Relaxed structures from a DFT study of Zr on Al's site in AlP (F-43m)

They can include metastable forms and reference structures, such as a clean host or a free molecule. Learned potentials proposed many of the starting structures, and made any amorphous part.

A periodic cell (Al26P27Zr, charge +1), relaxed in r2SCAN:
54
Lattice="-8.2175 0 8.2175 0 8.2175 8.2175 -8.2175 8.2175 0" pbc="T T T"
Al -2.753 2.761 0.03
Al -5.426 5.436 0.018
Al -5.479 2.756 2.739
Al -2.784 0.038 2.782
Al -0.029 2.768 2.759
Al -8.204 5.436 2.791
Al -5.446 8.208 2.769
P -4.111 4.125 4.108
P -6.854 6.861 4.108
P -9.59 9.599 4.116
Al -5.435 0.039 5.434
Al -0.018 5.434 5.424
Al -8.191 2.76 5.466
Al -2.739 2.756 5.476
Al -10.945 5.482 5.49
Al -5.479 5.49 5.473
Al -8.22 8.224 5.484
Al -2.761 8.203 5.456
Al -5.484 10.948 5.487
P -6.846 4.128 6.844
P -4.116 6.858 6.85
P -12.316 9.6 6.843
P -9.585 6.859 6.85
P -6.853 9.591 6.853
P -9.584 12.339 6.85
Al -5.456 2.768 8.185
Al -2.794 5.435 8.196
Al -8.217 5.489 8.216
Al -10.95 8.225 8.214
Al -5.486 8.223 8.221
Al -8.218 10.958 8.216
Zr -8.2 16.334 8.236
P -9.59 4.129 9.59
P -12.323 6.859 9.583
P -6.852 6.858 9.584
P -9.582 9.592 9.581
P -4.119 9.6 9.589
P -15.007 9.67 9.642
P -12.339 12.312 9.599
P -6.854 12.34 9.583
P -9.712 14.967 9.7
Al -5.488 5.485 10.945
Al -10.96 5.489 10.959
Al -8.214 8.224 10.951
Al -10.948 10.947 10.951
P -9.583 6.858 12.322
P -12.322 9.604 12.332
P -6.847 9.601 12.318
P -15.052 12.313 12.312
P -9.597 12.31 12.343
P -12.325 15.053 12.328
P -14.949 14.966 14.944
P -9.629 9.645 15.029
P -12.31 12.311 15.057

A periodic cell (Al26P27Zr, charge -1, atomic moments summing to 0.9 μB), relaxed in r2SCAN:
54
Lattice="-8.2175 0 8.2175 0 8.2175 8.2175 -8.2175 8.2175 0" pbc="T T T"
Al -2.759 2.759 0.005
Al -2.742 5.487 2.747
Al -5.472 2.721 2.751
Al -5.493 8.225 2.75
Al -8.217 10.96 2.764
P -4.109 4.112 4.117
P -6.855 6.844 4.112
P -9.594 9.591 4.114
Al -8.218 2.78 5.449
Al -10.955 5.48 5.482
Al -5.475 5.487 5.49
Al -8.219 8.218 5.478
Al -2.773 8.232 5.458
Al -10.965 10.942 5.49
Al -8.21 13.648 5.47
P -9.591 12.314 6.85
P -6.845 4.122 6.851
P -4.095 6.85 6.857
P -9.589 6.856 6.859
P -12.344 9.584 6.852
P -6.844 9.588 6.854
Al -8.218 5.478 8.229
Al -10.975 8.213 8.226
Al -5.463 8.22 8.226
Al -13.679 10.978 8.232
Al -8.218 10.953 8.227
Al -10.945 13.683 8.24
Al -5.471 13.655 8.214
P -9.593 4.115 9.602
P -12.349 6.843 9.592
P -6.847 6.861 9.594
P -9.591 9.581 9.597
P -4.091 9.589 9.599
P -12.324 12.341 9.59
P -6.84 12.313 9.599
P -9.609 14.997 9.631
P -14.992 9.694 9.667
Al -10.93 16.407 10.948
Al -8.217 8.216 10.98
Al -10.964 10.962 10.957
Al -13.689 13.699 10.96
Al -8.231 13.677 10.962
P -12.344 9.593 12.309
P -6.841 9.586 12.348
P -15.06 12.325 12.312
P -9.6 12.34 12.32
P -12.304 15.073 12.31
P -9.588 6.845 12.35
Al -13.696 10.959 13.694
Al -13.672 16.403 13.683
P -9.71 9.733 14.934
P -14.969 14.943 14.968
P -12.32 12.327 15.063
Zr -8.203 8.252 16.353

A periodic cell (Al26P27Zr, charge -3), relaxed in r2SCAN:
54
Lattice="-8.2175 0 8.2175 0 8.2175 8.2175 -8.2175 8.2175 0" pbc="T T T"
Al -2.766 5.466 2.73
Al -5.536 8.202 2.732
Al -8.228 10.946 2.757
P -4.118 4.095 4.118
P -6.858 6.821 4.113
P -9.589 9.577 4.126
Al -8.186 2.757 5.441
Al -2.809 8.175 5.438
Al -5.478 5.476 5.501
Al -8.213 8.191 5.486
Al -10.969 10.926 5.495
Al -8.24 13.642 5.471
P -6.844 4.107 6.845
P -12.352 9.578 6.85
P -9.593 6.837 6.863
P -4.1 6.826 6.862
P -6.833 9.575 6.854
P -9.595 12.305 6.854
Al -8.209 5.458 8.227
Al -10.982 8.209 8.224
Al -5.461 8.192 8.234
Al -13.718 10.941 8.242
Al -8.22 10.935 8.228
Al -2.783 10.968 8.238
Al -5.509 13.647 8.222
Al -10.903 13.713 8.258
P -9.601 4.106 9.594
P -12.365 6.838 9.578
P -6.847 6.844 9.6
P -9.606 9.578 9.596
P -4.08 9.564 9.604
P -12.324 12.337 9.572
P -6.852 12.299 9.61
P -9.518 15.057 9.575
P -15.056 9.639 9.658
Al -8.244 13.692 10.944
Al -10.9 16.367 10.943
Al -8.226 8.209 10.967
Al -5.465 10.908 10.958
Al -10.975 10.957 10.962
Al -13.675 13.684 10.957
P -9.605 6.83 12.322
P -12.369 9.574 12.28
P -6.843 9.57 12.328
P -15.062 12.324 12.303
P -9.587 12.337 12.308
P -12.312 15.072 12.326
Al -13.693 10.953 13.683
Al -10.952 13.673 13.691
Al -13.707 16.398 13.705
P -9.834 9.804 14.806
P -15.023 14.932 14.984
P -12.335 12.337 15.064
Zr -8.292 8.389 16.181

A periodic cell (Al26P27Zr, charge -3, atomic moments summing to 0.8 μB), relaxed in r2SCAN:
54
Lattice="-8.2175 0 8.2175 0 8.2175 8.2175 -8.2175 8.2175 0" pbc="T T T"
Al -2.772 2.778 0.02
Al -5.506 8.22 2.717
P -4.1 4.103 4.116
P -6.842 6.843 4.105
P -9.573 9.584 4.112
Al -8.189 2.774 5.446
Al -10.947 5.465 5.49
Al -5.479 5.477 5.491
Al -8.196 8.209 5.482
Al -2.759 8.185 5.451
Al -10.949 10.926 5.488
Al -8.198 13.685 5.503
P -6.823 9.592 6.848
P -6.829 4.11 6.851
P -9.57 6.848 6.865
P -4.095 6.837 6.854
P -12.328 9.582 6.861
P -9.579 12.305 6.853
Al -8.198 5.459 8.236
Al -10.954 8.21 8.235
Al -5.459 8.21 8.224
Al -13.692 10.948 8.25
Al -8.201 10.943 8.233
Al -10.923 13.683 8.233
Al -5.495 13.691 8.216
P -9.585 4.11 9.606
P -12.334 6.846 9.591
P -6.835 6.858 9.596
P -15.02 9.643 9.637
P -9.586 9.591 9.611
P -4.082 9.581 9.598
P -12.322 12.34 9.586
P -6.83 12.314 9.603
P -9.607 14.993 9.636
Al -8.213 13.685 10.949
Al -10.947 5.48 10.955
Al -8.206 8.211 10.975
Al -16.403 10.948 10.964
Al -5.469 10.918 10.967
Al -10.963 10.965 10.974
Al -13.686 13.687 10.965
Al -10.923 16.397 10.96
P -9.58 6.837 12.332
P -12.348 9.573 12.301
P -15.062 12.342 12.323
P -9.579 12.353 12.321
P -12.319 15.073 12.337
P -6.834 9.581 12.35
Al -13.683 10.963 13.682
Al -13.704 16.393 13.731
P -9.816 9.821 14.832
P -15.035 14.998 15.048
P -12.341 12.351 15.072
Zr -8.375 8.358 16.29

A periodic cell (Al26P27Zr, charge -3, atomic moments summing to 1.2 μB), relaxed in r2SCAN:
54
Lattice="-8.2175 0 8.2175 0 8.2175 8.2175 -8.2175 8.2175 0" pbc="T T T"
Al -5.469 2.738 2.733
P -4.108 4.118 4.11
P -6.847 6.841 4.108
P -9.586 9.591 4.111
Al -10.954 5.487 5.472
Al -5.484 5.478 5.495
Al -8.21 8.208 5.475
Al -2.748 8.209 5.47
Al -10.954 10.955 5.481
Al -8.202 13.684 5.482
P -6.843 4.094 6.848
P -12.321 9.581 6.845
P -9.588 12.328 6.846
P -4.097 6.84 6.852
P -9.579 6.851 6.851
P -6.842 9.589 6.854
Zr -8.249 0.066 8.205
Al -8.216 5.471 8.223
Al -10.957 8.208 8.233
Al -5.462 8.207 8.221
Al -13.674 10.949 8.234
Al -8.211 10.971 8.226
Al -2.767 10.972 8.206
Al -10.957 13.679 8.239
P -9.587 4.098 9.583
P -12.331 6.846 9.589
P -6.852 6.852 9.588
P -9.585 9.597 9.59
P -4.097 9.586 9.595
P -12.335 12.329 9.596
P -6.836 12.335 9.592
P -14.959 9.684 9.697
P -9.652 14.974 9.657
Al -10.945 5.475 10.937
Al -5.477 5.483 10.961
Al -13.69 8.216 10.958
Al -8.225 8.207 10.961
Al -10.969 10.949 10.965
Al -16.421 10.964 10.974
Al -8.227 13.686 10.959
Al -10.944 16.41 10.961
P -9.59 6.836 12.328
P -12.336 9.578 12.331
P -6.841 9.588 12.321
P -15.061 12.331 12.329
P -9.594 12.335 12.322
P -12.326 15.08 12.324
Al -13.684 10.957 13.699
Al -8.224 10.965 13.668
Al -13.696 16.414 13.696
P -9.723 9.719 14.925
P -15.007 14.996 14.997
P -12.328 12.349 15.06
Al -13.699 13.698 16.423

A periodic cell (Al26P27Zr, charge -2, atomic moments summing to 1 μB), relaxed in r2SCAN:
54
Lattice="-8.2175 0 8.2175 0 8.2175 8.2175 -8.2175 8.2175 0" pbc="T T T"
Al -8.215 5.479 2.744
Al -5.492 8.213 2.729
Al -10.948 8.196 2.761
P -4.102 4.113 4.114
P -6.842 6.845 4.116
P -9.582 9.589 4.116
Al -8.214 2.769 5.447
Al -5.478 5.481 5.495
Al -13.685 8.192 5.491
Al -8.206 8.215 5.482
Al -2.757 8.198 5.45
Al -10.95 10.945 5.489
P -6.836 4.098 6.848
P -9.58 12.327 6.849
P -9.578 6.846 6.859
P -4.096 6.843 6.855
P -12.325 9.588 6.853
P -6.835 9.593 6.851
Al -10.987 2.774 8.214
Al -8.208 5.457 8.227
Al -10.956 8.215 8.228
Al -5.462 8.217 8.221
Al -13.685 10.949 8.246
Al -8.207 10.96 8.226
Al -10.938 13.689 8.234
Al -5.484 13.7 8.214
P -9.587 4.097 9.6
P -12.326 6.845 9.589
P -6.842 6.853 9.589
P -9.583 9.594 9.597
P -4.087 9.587 9.595
P -12.325 12.332 9.584
P -6.835 12.329 9.601
P -15.002 9.647 9.654
P -9.645 14.988 9.669
Al -10.944 5.482 10.953
Al -8.21 8.217 10.968
Al -16.409 10.947 10.97
Al -5.469 10.937 10.963
Al -10.965 10.961 10.967
Al -13.689 13.686 10.96
P -9.579 6.841 12.327
P -12.344 9.579 12.307
P -6.836 9.586 12.343
P -15.064 12.33 12.32
P -9.585 12.344 12.316
P -12.325 15.071 12.332
Al -13.688 10.96 13.683
Al -16.416 13.689 13.703
Al -10.955 13.686 13.701
P -9.759 9.755 14.889
P -15.004 14.99 15.007
P -12.344 12.345 15.067
Zr -8.313 8.274 16.353

A periodic cell (Al26P27Zr, atomic moments summing to 0.5 μB), relaxed in r2SCAN:
54
Lattice="-8.2175 0 8.2175 0 8.2175 8.2175 -8.2175 8.2175 0" pbc="T T T"
Al -2.763 2.768 0.01
Al -5.482 2.736 2.744
Al -0.008 2.771 2.763
P -4.113 4.117 4.107
P -6.856 6.856 4.093
P -9.59 9.593 4.096
Al -2.775 8.216 5.45
Al -2.743 2.735 5.468
Al -8.218 2.768 5.451
Al -10.953 5.487 5.476
Al -5.488 5.487 5.468
Al -8.219 8.224 5.469
Al -8.226 13.675 5.475
P -6.853 4.122 6.84
P -4.117 6.849 6.842
P -9.588 6.862 6.843
P -12.332 9.598 6.841
P -6.847 9.59 6.843
P -9.594 12.319 6.845
Zr -8.207 0.021 8.22
Al -5.458 2.771 8.204
Al -2.763 5.449 8.206
Al -8.219 5.489 8.214
Al -10.963 8.223 8.212
Al -5.477 8.222 8.217
Al -8.22 10.951 8.214
Al -5.457 13.662 8.22
P -9.588 4.125 9.589
P -12.327 6.851 9.584
P -6.854 6.862 9.586
P -9.592 9.59 9.586
P -4.113 9.6 9.588
P -12.336 12.335 9.588
P -6.849 12.32 9.583
P -14.959 9.695 9.693
P -9.687 14.989 9.651
Al -10.958 10.963 10.948
Al -10.957 5.487 10.961
Al -5.486 5.487 10.952
Al -13.659 8.218 10.987
Al -8.221 8.223 10.962
Al -2.765 8.218 10.973
Al -8.217 13.677 10.954
P -9.587 6.853 12.335
P -12.325 9.608 12.326
P -6.852 9.595 12.332
P -15.063 12.341 12.331
P -9.595 12.34 12.316
P -12.328 15.066 12.323
Al -5.459 8.216 13.672
Al -13.698 10.963 13.698
P -9.693 9.688 14.965
P -14.972 14.982 14.99
P -12.318 12.332 15.057

A periodic cell (Al63P64Zr, charge +1), relaxed in r2SCAN:
128
Lattice="-10.9567 0 10.9567 0 10.9567 10.9567 -10.9567 10.9567 0" pbc="T T T"
Al -2.776 2.774 0.025
Al -5.477 5.472 0.012
Al -8.168 8.167 0.02
Al -5.485 2.742 2.747
Al -8.213 5.473 2.745
Al -2.745 5.484 2.746
Al -5.472 8.209 2.744
Al -2.786 0.02 2.786
Al -0.022 2.776 2.78
Al -10.939 8.168 2.788
Al -8.176 10.935 2.781
P -4.111 4.11 4.11
P -6.849 6.848 4.109
P -9.589 9.586 4.116
P -12.327 12.325 4.118
Al -5.478 0.002 5.479
Al -8.21 2.742 5.472
Al -2.747 2.743 5.484
Al -10.946 5.473 5.48
Al -5.479 5.479 5.478
Al -0.009 5.472 5.478
Al -13.697 8.212 5.492
Al -8.214 8.21 5.485
Al -2.742 8.208 5.472
Al -5.478 10.938 5.479
Al -10.958 10.954 5.493
Al -8.219 13.688 5.486
P -6.848 4.111 6.846
P -9.588 6.847 6.85
P -4.11 6.848 6.847
P -15.066 12.325 6.847
P -12.331 15.063 6.849
P -12.327 9.585 6.852
P -6.852 9.582 6.852
P -9.589 12.324 6.852
Al -8.171 0.02 8.171
Al -5.472 2.743 8.209
Al -10.934 2.773 8.182
Al -13.691 5.475 8.223
Al -8.211 5.484 8.212
Al -2.745 5.473 8.211
Al -16.422 8.212 8.218
Al -10.956 8.217 8.221
Al -5.485 8.209 8.214
Al -0.019 8.167 8.169
Al -2.777 10.933 8.179
Al -13.695 10.957 8.218
Al -8.221 10.952 8.221
Al -10.961 13.693 8.219
Al -5.483 13.687 8.223
Al -8.216 16.417 8.218
P -9.585 4.115 9.586
P -12.326 6.847 9.588
P -6.849 6.847 9.589
P -15.062 9.585 9.587
P -9.588 9.585 9.589
P -4.117 9.585 9.588
P -17.795 12.325 9.586
P -12.326 12.324 9.587
P -6.852 12.323 9.589
P -15.064 15.063 9.583
P -9.588 15.059 9.588
P -12.325 17.797 9.588
Al -8.177 2.776 10.934
Al -5.479 5.472 10.947
Al -2.788 8.167 10.937
Al -10.956 5.486 10.957
Al -13.692 8.217 10.958
Al -8.22 8.216 10.956
Al -16.421 10.954 10.956
Al -10.956 10.956 10.957
Al -5.492 10.953 10.959
Al -13.695 13.693 10.953
Al -8.219 13.692 10.961
Al -10.957 16.418 10.957
Zr -10.951 21.875 10.963
P -12.327 4.116 12.329
P -15.063 6.848 12.326
P -9.587 6.846 12.326
P -17.797 9.586 12.326
P -12.324 9.586 12.325
P -6.851 9.584 12.328
P -15.061 12.324 12.325
P -9.587 12.324 12.327
P -4.118 12.324 12.328
P -17.791 15.072 12.331
P -12.326 15.059 12.326
P -6.85 15.062 12.331
P -15.082 17.784 12.337
P -9.589 17.797 12.325
P -20.471 12.402 12.398
P -12.421 20.453 12.418
Al -8.22 5.478 13.693
Al -10.957 8.217 13.693
Al -5.49 8.212 13.698
Al -13.692 10.952 13.694
Al -8.218 10.956 13.696
Al -16.427 13.688 13.694
Al -10.953 13.692 13.695
Al -13.697 16.417 13.697
P -12.324 6.847 15.064
P -15.062 9.582 15.062
P -9.586 9.585 15.063
P -17.79 12.328 15.08
P -12.324 12.324 15.062
P -6.847 12.324 15.066
P -20.538 15.073 15.079
P -15.065 15.055 15.07
P -9.583 15.062 15.065
P -17.804 17.793 15.066
P -12.337 17.784 15.082
P -15.079 20.531 15.081
Al -8.216 8.213 16.424
Al -10.955 10.953 16.422
Al -13.691 13.687 16.432
Al -16.433 16.425 16.437
P -12.325 9.585 17.798
P -15.078 12.326 17.793
P -9.586 12.325 17.797
P -17.801 15.056 17.805
P -12.328 15.071 17.794
P -20.533 17.784 17.789
P -15.063 17.792 17.808
P -17.789 20.531 17.792
P -12.393 12.393 20.48
P -15.077 15.072 20.543
P -17.788 17.784 20.535
P -20.45 20.452 20.45

A periodic cell (Al63P64Zr, atomic moments summing to 0.5 μB), relaxed in r2SCAN:
128
Lattice="-10.9567 0 10.9567 0 10.9567 10.9567 -10.9567 10.9567 0" pbc="T T T"
Al -5.478 5.479 0.002
Al -2.738 5.476 2.744
Al -5.473 8.211 2.742
Al -8.169 10.947 2.783
Al -10.962 13.718 2.769
P -4.109 4.107 4.11
P -6.848 6.845 4.109
P -9.588 9.584 4.109
P -12.33 12.323 4.109
Al -5.48 5.474 5.479
Al -8.219 8.212 5.478
Al -2.738 8.211 5.479
Al -10.958 10.954 5.477
Al -5.478 10.952 5.479
Al -13.695 13.695 5.48
Al -8.215 13.693 5.483
Al -10.953 16.435 5.484
P -6.849 4.106 6.848
P -9.59 6.845 6.845
P -4.111 6.844 6.848
P -12.327 9.587 6.847
P -6.849 9.584 6.845
P -15.066 12.327 6.843
P -9.588 12.323 6.847
P -12.326 15.066 6.847
Al -5.473 2.74 8.214
Al -13.696 5.479 8.22
Al -8.22 5.477 8.214
Al -16.426 8.214 8.215
Al -10.957 8.216 8.215
Al -5.486 8.211 8.215
Al -2.787 10.945 8.176
Al -13.697 10.957 8.214
Al -8.217 10.953 8.216
Al -10.957 13.693 8.216
Al -5.486 13.694 8.219
Al -13.696 16.43 8.217
Al -8.216 16.431 8.221
Al -10.957 19.15 8.206
P -9.587 4.106 9.588
P -12.325 6.848 9.589
P -6.852 6.843 9.586
P -15.063 9.588 9.586
P -9.588 9.586 9.586
P -4.119 9.579 9.587
P -17.797 12.328 9.58
P -12.326 12.324 9.586
P -6.85 12.322 9.59
P -15.066 15.067 9.588
P -9.588 15.061 9.588
P -12.326 17.8 9.589
Zr -10.957 0.048 10.956
Al -10.957 5.477 10.957
Al -5.478 5.479 10.956
Al -13.697 8.216 10.957
Al -8.218 8.215 10.957
Al -16.434 10.954 10.954
Al -10.957 10.954 10.957
Al -5.481 10.953 10.96
Al -19.133 13.725 10.952
Al -13.697 13.693 10.955
Al -8.218 13.692 10.959
Al -2.781 13.725 10.964
Al -10.957 16.427 10.957
Al -13.723 19.14 10.957
Al -8.189 19.139 10.957
P -12.327 4.107 12.326
P -15.062 6.844 12.329
P -9.59 6.848 12.326
P -17.796 9.58 12.327
P -12.327 9.585 12.328
P -6.852 9.587 12.328
P -15.064 12.322 12.325
P -9.588 12.323 12.328
P -4.118 12.327 12.334
P -17.786 15.081 12.332
P -12.327 15.061 12.326
P -6.848 15.066 12.325
P -15.084 17.792 12.332
P -9.589 17.8 12.324
P -20.424 12.418 12.436
P -12.418 20.472 12.397
Al -8.217 5.48 13.695
Al -10.957 8.216 13.7
Al -5.487 8.214 13.698
Al -13.697 10.953 13.698
Al -8.218 10.956 13.7
Al -16.427 13.694 13.696
Al -10.957 13.693 13.698
Al -5.486 13.697 13.701
Al -13.697 16.431 13.693
Al -8.218 16.431 13.696
Al -10.957 19.151 13.709
Al -13.731 21.906 13.727
P -12.324 6.844 15.069
P -15.065 9.583 15.07
P -9.588 9.587 15.068
P -17.781 12.332 15.085
P -12.326 12.322 15.067
P -6.85 12.326 15.07
P -20.54 15.076 15.079
P -15.064 15.065 15.067
P -9.589 15.066 15.066
P -17.808 17.801 15.067
P -12.331 17.798 15.071
P -15.087 20.537 15.082
Al -10.956 10.954 16.438
Al -5.479 10.955 16.435
Al -13.697 13.692 16.433
Al -8.219 13.695 16.434
Al -16.435 16.434 16.435
Al -10.96 16.436 16.431
Al -19.173 19.173 16.434
Al -13.698 19.173 16.436
P -12.326 9.582 17.805
P -15.088 12.331 17.788
P -9.583 12.323 17.805
P -17.805 15.066 17.805
P -12.331 15.076 17.792
P -20.54 17.797 17.8
P -15.062 17.801 17.804
P -17.784 20.537 17.788
Al -10.952 13.718 19.145
Al -19.14 21.905 19.144
P -12.448 12.419 20.436
P -15.084 15.08 20.54
P -17.785 17.791 20.538
P -20.453 20.469 20.473

A periodic cell (Al26P27Zr, charge +1), relaxed in HSE06:
54
Lattice="-8.2175 0 8.2175 0 8.2175 8.2175 -8.2175 8.2175 0" pbc="T T T"
Al -2.754 2.761 0.031
Al -5.428 5.437 0.021
Al -5.479 2.753 2.74
Al -2.743 5.486 2.742
Al -2.784 0.042 2.781
Al -0.029 2.768 2.759
Al -8.2 5.438 2.788
Al -5.452 8.21 2.765
P -4.11 4.12 4.108
P -6.851 6.86 4.11
P -9.587 9.597 4.117
Al -5.435 0.042 5.435
Al -0.022 5.439 5.429
Al -8.19 2.76 5.465
Al -2.74 2.752 5.476
Al -10.947 5.483 5.489
Al -5.477 5.486 5.473
Al -8.22 8.222 5.486
Al -2.757 8.207 5.461
Al -5.483 10.948 5.486
P -6.848 4.129 6.845
P -9.586 6.857 6.849
P -4.115 6.859 6.848
P -12.315 9.598 6.847
P -9.584 12.334 6.85
P -6.851 9.592 6.851
Al -5.457 2.769 8.185
Al -2.789 5.438 8.192
Al -8.217 5.491 8.218
Al -10.949 8.222 8.216
Al -5.487 8.221 8.219
Al -8.218 10.954 8.217
Zr -8.2 16.329 8.235
P -9.588 4.129 9.588
P -12.323 6.86 9.585
P -6.849 6.856 9.586
P -9.584 9.592 9.584
P -4.122 9.598 9.586
P -15.018 9.665 9.63
P -12.336 12.317 9.597
P -6.853 12.336 9.583
P -9.704 14.976 9.694
Al -5.487 5.484 10.948
Al -8.216 8.221 10.949
Al -10.95 10.948 10.952
P -9.586 6.859 12.322
P -12.322 9.599 12.33
P -6.85 9.598 12.316
P -15.055 12.317 12.317
P -9.596 12.313 12.341
P -12.325 15.057 12.327
P -9.618 9.643 15.039
P -14.955 14.976 14.951
P -12.312 12.314 15.057

A periodic cell (Al26P27Zr, net moment 1 μB), relaxed in HSE06:
54
Lattice="-8.2175 0 8.2175 0 8.2175 8.2175 -8.2175 8.2175 0" pbc="T T T"
Al -2.763 2.762 0.008
Al -5.449 5.447 0.004
Al -2.755 0.006 2.752
Al -0.009 2.76 2.756
P -4.112 4.115 4.104
P -6.849 6.855 4.098
P -9.59 9.595 4.107
Al -2.74 2.743 5.476
Al -8.218 2.758 5.46
Al -10.955 5.485 5.47
Al -5.485 5.481 5.475
Al -0.003 5.471 5.47
Al -8.218 8.22 5.471
P -6.858 4.12 6.845
P -9.591 6.857 6.841
P -4.116 6.855 6.84
P -12.326 9.593 6.841
P -6.851 9.593 6.842
P -9.584 12.333 6.846
Al -5.459 2.766 8.203
Al -2.771 5.449 8.206
Al -8.221 5.49 8.216
Zr -16.426 8.22 8.219
Al -10.959 8.22 8.215
Al -5.481 8.222 8.214
Al -8.22 10.955 8.215
P -9.586 4.118 9.584
P -12.327 6.855 9.59
P -6.849 6.857 9.587
P -9.592 9.592 9.586
P -4.116 9.594 9.589
P -12.338 12.33 9.588
P -6.857 12.335 9.583
P -9.687 15 9.632
P -14.98 9.685 9.664
Al -10.954 5.482 10.955
Al -5.484 5.484 10.959
Al -13.674 8.228 10.976
Al -8.222 8.219 10.956
Al -10.958 10.962 10.953
Al -5.487 10.96 10.954
Al -8.224 13.692 10.956
P -9.592 6.857 12.331
P -12.325 9.6 12.325
P -6.854 9.593 12.323
P -15.071 12.334 12.329
P -9.585 12.335 12.319
P -12.329 15.081 12.323
Al -10.98 8.227 13.678
Al -5.468 8.222 13.677
Al -13.696 10.961 13.695
P -9.673 9.677 14.993
P -14.973 14.989 15.006
P -12.316 12.329 15.058

A periodic cell (Al26P27Zr, net moment 1 μB), relaxed in HSE06:
54
Lattice="-8.2175 0 8.2175 0 8.2175 8.2175 -8.2175 8.2175 0" pbc="T T T"
Al -2.745 2.757 0.015
Al -5.478 2.747 2.743
Al -2.762 0.012 2.767
Al -0.009 2.757 2.753
Al -8.222 5.451 2.771
P -4.109 4.125 4.109
P -6.854 6.862 4.099
P -9.589 9.595 4.11
Al -5.453 0.011 5.454
Al -2.739 2.749 5.477
Al -8.209 2.755 5.468
Al -10.949 5.475 5.481
Al -5.48 5.495 5.473
Al -8.22 8.223 5.478
Al -5.477 10.95 5.482
P -6.846 4.128 6.84
P -9.587 6.855 6.846
P -4.109 6.861 6.847
P -12.324 9.597 6.842
P -9.588 12.338 6.848
P -6.85 9.591 6.851
Al -5.469 2.758 8.205
Al -13.646 5.44 8.22
Al -2.784 5.445 8.217
Al -8.216 5.486 8.217
Al -10.956 8.223 8.213
Al -5.477 8.223 8.223
Al -8.217 10.963 8.217
Zr -8.211 16.348 8.218
P -9.588 4.13 9.595
P -12.325 6.86 9.587
P -6.847 6.855 9.588
P -9.583 9.591 9.583
P -4.111 9.596 9.594
P -15.016 9.681 9.636
P -12.342 12.313 9.591
P -6.847 12.337 9.588
P -9.704 14.965 9.684
Al -10.954 5.494 10.964
Al -5.483 5.477 10.955
Al -13.688 8.23 10.963
Al -8.213 8.222 10.957
Al -10.956 10.95 10.952
P -9.58 6.862 12.335
P -12.326 9.592 12.325
P -6.845 9.594 12.327
P -15.06 12.316 12.321
P -9.591 12.312 12.332
P -12.325 15.061 12.327
Al -8.213 5.452 13.666
Al -10.963 8.229 13.69
P -9.639 9.676 15.018
P -14.943 14.958 14.97
P -12.307 12.309 15.061

A periodic cell (Al26P27Zr, charge -1, net moment 2 μB), relaxed in HSE06:
54
Lattice="-8.2175 0 8.2175 0 8.2175 8.2175 -8.2175 8.2175 0" pbc="T T T"
Al -2.763 2.761 0.005
Al -2.742 5.486 2.746
Al -5.482 8.228 2.75
Al -8.217 10.969 2.765
P -4.109 4.109 4.115
P -6.854 6.846 4.104
P -9.591 9.584 4.106
Al -8.216 2.768 5.454
Al -10.958 5.482 5.478
Al -5.477 5.488 5.484
Al -8.218 8.215 5.475
Al -2.763 8.228 5.463
Al -10.959 10.939 5.483
Al -5.48 10.958 5.478
Al -8.209 13.657 5.478
P -6.843 4.12 6.848
P -4.096 6.847 6.857
P -9.588 6.854 6.854
P -12.338 9.583 6.85
P -6.845 9.584 6.852
P -9.591 12.312 6.851
Zr -8.206 0.059 8.158
Al -8.217 5.476 8.223
Al -10.969 8.213 8.222
Al -5.465 8.216 8.225
Al -13.679 10.972 8.226
Al -8.217 10.951 8.224
Al -10.945 13.679 8.24
Al -5.475 13.659 8.212
P -9.592 4.118 9.597
P -12.343 6.845 9.588
P -6.848 6.856 9.591
P -9.59 9.582 9.594
P -4.094 9.583 9.597
P -12.327 12.336 9.587
P -6.845 12.312 9.598
P -9.607 14.998 9.62
P -14.987 9.702 9.675
Al -10.932 16.399 10.945
Al -8.216 8.215 10.973
Al -5.473 10.938 10.965
Al -10.959 10.962 10.957
Al -13.69 13.701 10.96
Al -8.235 13.677 10.957
P -9.585 6.846 12.343
P -12.334 9.592 12.318
P -6.843 9.584 12.341
P -15.061 12.331 12.32
P -9.592 12.336 12.326
P -12.317 15.08 12.319
Al -13.69 16.403 13.698
P -9.704 9.729 14.947
P -14.994 14.959 14.996
P -12.324 12.331 15.062

A periodic cell (Al26P27Zr, charge -3, net moment 2 μB), relaxed in HSE06:
54
Lattice="-8.2175 0 8.2175 0 8.2175 8.2175 -8.2175 8.2175 0" pbc="T T T"
Al -2.762 2.771 0.022
Al -5.51 8.22 2.713
P -4.103 4.104 4.113
P -6.846 6.85 4.104
P -9.577 9.579 4.114
Al -8.185 2.769 5.454
Al -5.484 5.484 5.489
Al -8.198 8.208 5.486
Al -2.746 8.178 5.462
Al -10.944 10.931 5.492
Al -8.195 13.694 5.511
P -6.824 9.596 6.844
P -6.823 4.112 6.854
P -9.577 6.846 6.863
P -4.098 6.836 6.86
P -12.327 9.58 6.856
P -9.577 12.314 6.858
Al -8.2 5.459 8.232
Al -10.951 8.211 8.236
Al -5.469 8.209 8.223
Al -8.2 10.944 8.23
Al -10.915 13.695 8.238
Al -5.501 13.697 8.212
Al -13.7 10.936 8.251
P -9.583 4.111 9.611
P -12.335 6.848 9.585
P -6.835 6.852 9.595
P -15.03 9.63 9.63
P -9.587 9.596 9.609
P -4.084 9.575 9.598
P -12.326 12.337 9.574
P -6.837 12.323 9.599
P -9.586 15.002 9.623
Al -8.214 13.691 10.95
Al -10.912 16.391 10.947
Al -10.947 5.486 10.952
Al -8.205 8.21 10.966
Al -16.404 10.937 10.959
Al -5.478 10.922 10.959
Al -10.968 10.965 10.974
Al -13.685 13.684 10.966
P -9.571 6.836 12.331
P -12.342 9.566 12.31
P -6.833 9.576 12.347
P -15.075 12.34 12.319
P -9.575 12.344 12.328
P -12.32 15.09 12.333
Al -13.685 10.967 13.679
Al -10.952 13.682 13.702
Al -13.715 16.388 13.739
P -9.799 9.806 14.846
P -12.332 12.345 15.079
P -15.05 15.009 15.063
Zr -8.371 8.358 16.296
